Relaxed structures: TiSi2C3

In TiSi2C3, every Ti atom was replaced by Ge, Zr or Hf. Each began in the structure of TiSi2C3, and the atoms and the lattice relaxed within its symmetry.

TiSi2C3 (P3m1), relaxed in optB88-vdW (VASP):
{"group": "P3m1", "cell": {"a": 3.165, "c": 15.747}, "sites": [["C", "1a", 0, 0, 0.3676], ["C", "1a", 0, 0, 0.89], ["C", "1b", "1/3", "2/3", 0.048], ["C", "1b", "1/3", "2/3", 0.7086], ["C", "1c", "2/3", "1/3", 0.208], ["C", "1c", "2/3", "1/3", 0.5271], ["Si", "1a", 0, 0, 0.0088], ["Si", "1a", 0, 0, 0.4902], ["Si", "1b", "1/3", "2/3", 0.1694], ["Si", "1c", "2/3", "1/3", 0.3295], ["Ti", "1b", "1/3", "2/3", 0.839], ["Ti", "1c", "2/3", "1/3", 0.66]]}

TiSi2C3 (P3m1), relaxed in r2SCAN+D3(BJ)-ATM (our DFT code):
{"group": "P3m1", "cell": {"a": 3.144, "c": 15.622}, "sites": [["C", "1a", 0, 0, 0.3673], ["C", "1a", 0, 0, 0.8901], ["C", "1b", "1/3", "2/3", 0.0479], ["C", "1b", "1/3", "2/3", 0.7088], ["C", "1c", "2/3", "1/3", 0.2079], ["C", "1c", "2/3", "1/3", 0.5268], ["Si", "1a", 0, 0, 0.0089], ["Si", "1a", 0, 0, 0.4898], ["Si", "1b", "1/3", "2/3", 0.1694], ["Si", "1c", "2/3", "1/3", 0.3294], ["Ti", "1b", "1/3", "2/3", 0.8397], ["Ti", "1c", "2/3", "1/3", 0.66]]}

GeSi2C3 (P3m1), relaxed in r2SCAN (our DFT code):
{"group": "P3m1", "cell": {"a": 3.128, "c": 15.37}, "sites": [["C", "1a", 0, 0, 0.371], ["C", "1a", 0, 0, 0.8819], ["C", "1b", "1/3", "2/3", 0.0448], ["C", "1b", "1/3", "2/3", 0.7084], ["C", "1c", "2/3", "1/3", 0.208], ["C", "1c", "2/3", "1/3", 0.5342], ["Ge", "1b", "1/3", "2/3", 0.8365], ["Ge", "1c", "2/3", "1/3", 0.6637], ["Si", "1a", 0, 0, 0.0045], ["Si", "1a", 0, 0, 0.4944], ["Si", "1b", "1/3", "2/3", 0.1678], ["Si", "1c", "2/3", "1/3", 0.3309]]}

GeSi2C3 (P3m1), relaxed in PBEsol (our DFT code):
{"group": "P3m1", "cell": {"a": 3.127, "c": 15.366}, "sites": [["C", "1a", 0, 0, 0.371], ["C", "1a", 0, 0, 0.8819], ["C", "1b", "1/3", "2/3", 0.0448], ["C", "1b", "1/3", "2/3", 0.7084], ["C", "1c", "2/3", "1/3", 0.208], ["C", "1c", "2/3", "1/3", 0.5342], ["Ge", "1b", "1/3", "2/3", 0.8365], ["Ge", "1c", "2/3", "1/3", 0.6636], ["Si", "1a", 0, 0, 0.0046], ["Si", "1a", 0, 0, 0.4944], ["Si", "1b", "1/3", "2/3", 0.1678], ["Si", "1c", "2/3", "1/3", 0.331]]}

GeSi2C3 (P3m1), relaxed in optB88-vdW (VASP):
{"group": "P3m1", "cell": {"a": 3.156, "c": 15.521}, "sites": [["C", "1a", 0, 0, 0.3703], ["C", "1a", 0, 0, 0.8837], ["C", "1b", "1/3", "2/3", 0.0456], ["C", "1b", "1/3", "2/3", 0.7085], ["C", "1c", "2/3", "1/3", 0.208], ["C", "1c", "2/3", "1/3", 0.5326], ["Ge", "1b", "1/3", "2/3", 0.8373], ["Ge", "1c", "2/3", "1/3", 0.663], ["Si", "1a", 0, 0, 0.0055], ["Si", "1a", 0, 0, 0.4933], ["Si", "1b", "1/3", "2/3", 0.168], ["Si", "1c", "2/3", "1/3", 0.3304]]}

ZrSi2C3 (P3m1), unstable to distortion according to a learned potential, relaxed in r2SCAN (our DFT code):
{"group": "P3m1", "cell": {"a": 3.234, "c": 16.267}, "sites": [["C", "1a", 0, 0, 0.3608], ["C", "1a", 0, 0, 0.9045], ["C", "1b", "1/3", "2/3", 0.0548], ["C", "1b", "1/3", "2/3", 0.7105], ["C", "1c", "2/3", "1/3", 0.2081], ["C", "1c", "2/3", "1/3", 0.5139], ["Si", "1a", 0, 0, 0.0182], ["Si", "1a", 0, 0, 0.4789], ["Si", "1b", "1/3", "2/3", 0.1719], ["Si", "1c", "2/3", "1/3", 0.3253], ["Zr", "1b", "1/3", "2/3", 0.8461], ["Zr", "1c", "2/3", "1/3", 0.6533]]}

ZrSi2C3 (P3m1), unstable to distortion according to a learned potential, relaxed in PBEsol (our DFT code):
{"group": "P3m1", "cell": {"a": 3.223, "c": 16.221}, "sites": [["C", "1a", 0, 0, 0.3611], ["C", "1a", 0, 0, 0.904], ["C", "1b", "1/3", "2/3", 0.0546], ["C", "1b", "1/3", "2/3", 0.7103], ["C", "1c", "2/3", "1/3", 0.2082], ["C", "1c", "2/3", "1/3", 0.5142], ["Si", "1a", 0, 0, 0.0181], ["Si", "1a", 0, 0, 0.4796], ["Si", "1b", "1/3", "2/3", 0.1721], ["Si", "1c", "2/3", "1/3", 0.3259], ["Zr", "1b", "1/3", "2/3", 0.845], ["Zr", "1c", "2/3", "1/3", 0.6531]]}

ZrSi2C3 (P3m1), unstable to distortion according to a learned potential, relaxed in optB88-vdW (VASP):
{"group": "P3m1", "cell": {"a": 3.246, "c": 16.354}, "sites": [["C", "1a", 0, 0, 0.3611], ["C", "1a", 0, 0, 0.9043], ["C", "1b", "1/3", "2/3", 0.0548], ["C", "1b", "1/3", "2/3", 0.7104], ["C", "1c", "2/3", "1/3", 0.2083], ["C", "1c", "2/3", "1/3", 0.5142], ["Si", "1a", 0, 0, 0.018], ["Si", "1a", 0, 0, 0.4793], ["Si", "1b", "1/3", "2/3", 0.1719], ["Si", "1c", "2/3", "1/3", 0.3254], ["Zr", "1b", "1/3", "2/3", 0.8452], ["Zr", "1c", "2/3", "1/3", 0.6532]]}

HfSi2C3 (P3m1), unstable to distortion according to a learned potential, relaxed in optB88-vdW (VASP):
{"group": "P3m1", "cell": {"a": 3.241, "c": 16.235}, "sites": [["C", "1a", 0, 0, 0.3621], ["C", "1a", 0, 0, 0.9018], ["C", "1b", "1/3", "2/3", 0.0535], ["C", "1b", "1/3", "2/3", 0.7102], ["C", "1c", "2/3", "1/3", 0.2081], ["C", "1c", "2/3", "1/3", 0.5167], ["Hf", "1b", "1/3", "2/3", 0.8445], ["Hf", "1c", "2/3", "1/3", 0.6545], ["Si", "1a", 0, 0, 0.0163], ["Si", "1a", 0, 0, 0.4811], ["Si", "1b", "1/3", "2/3", 0.1713], ["Si", "1c", "2/3", "1/3", 0.326]]}

HfSi2C3 (P3m1), unstable to distortion according to a learned potential, relaxed in r2SCAN+D3(BJ)-ATM (our DFT code):
{"group": "P3m1", "cell": {"a": 3.219, "c": 16.105}, "sites": [["C", "1a", 0, 0, 0.3619], ["C", "1a", 0, 0, 0.9018], ["C", "1b", "1/3", "2/3", 0.0535], ["C", "1b", "1/3", "2/3", 0.7102], ["C", "1c", "2/3", "1/3", 0.208], ["C", "1c", "2/3", "1/3", 0.5165], ["Hf", "1b", "1/3", "2/3", 0.845], ["Hf", "1c", "2/3", "1/3", 0.6545], ["Si", "1a", 0, 0, 0.0164], ["Si", "1a", 0, 0, 0.4808], ["Si", "1b", "1/3", "2/3", 0.1714], ["Si", "1c", "2/3", "1/3", 0.326]]}

GeSi2C3 (P3m1), held on the lattice of TiSi2C3, relaxed in r2SCAN (our DFT code):
{"group": "P3m1", "cell": {"a": 3.152, "c": 15.661}, "sites": [["C", "1a", 0, 0, 0.3711], ["C", "1a", 0, 0, 0.8821], ["C", "1b", "1/3", "2/3", 0.045], ["C", "1b", "1/3", "2/3", 0.7086], ["C", "1c", "2/3", "1/3", 0.2081], ["C", "1c", "2/3", "1/3", 0.5342], ["Ge", "1b", "1/3", "2/3", 0.8366], ["Ge", "1c", "2/3", "1/3", 0.6636], ["Si", "1a", 0, 0, 0.0044], ["Si", "1a", 0, 0, 0.4943], ["Si", "1b", "1/3", "2/3", 0.1676], ["Si", "1c", "2/3", "1/3", 0.3307]]}

GeSi2C3 (P3m1), held on the lattice of TiSi2C3, relaxed in PBEsol (our DFT code):
{"group": "P3m1", "cell": {"a": 3.146, "c": 15.616}, "sites": [["C", "1a", 0, 0, 0.3711], ["C", "1a", 0, 0, 0.8821], ["C", "1b", "1/3", "2/3", 0.045], ["C", "1b", "1/3", "2/3", 0.7086], ["C", "1c", "2/3", "1/3", 0.2081], ["C", "1c", "2/3", "1/3", 0.5343], ["Ge", "1b", "1/3", "2/3", 0.8365], ["Ge", "1c", "2/3", "1/3", 0.6635], ["Si", "1a", 0, 0, 0.0044], ["Si", "1a", 0, 0, 0.4942], ["Si", "1b", "1/3", "2/3", 0.1676], ["Si", "1c", "2/3", "1/3", 0.3308]]}

GeSi2C3 (P3m1), held on the lattice of TiSi2C3, relaxed in optB88-vdW (VASP):
{"group": "P3m1", "cell": {"a": 3.165, "c": 15.747}, "sites": [["C", "1a", 0, 0, 0.3704], ["C", "1a", 0, 0, 0.884], ["C", "1b", "1/3", "2/3", 0.0458], ["C", "1b", "1/3", "2/3", 0.7087], ["C", "1c", "2/3", "1/3", 0.2081], ["C", "1c", "2/3", "1/3", 0.5326], ["Ge", "1b", "1/3", "2/3", 0.8373], ["Ge", "1c", "2/3", "1/3", 0.6629], ["Si", "1a", 0, 0, 0.0054], ["Si", "1a", 0, 0, 0.4931], ["Si", "1b", "1/3", "2/3", 0.1678], ["Si", "1c", "2/3", "1/3", 0.3302]]}
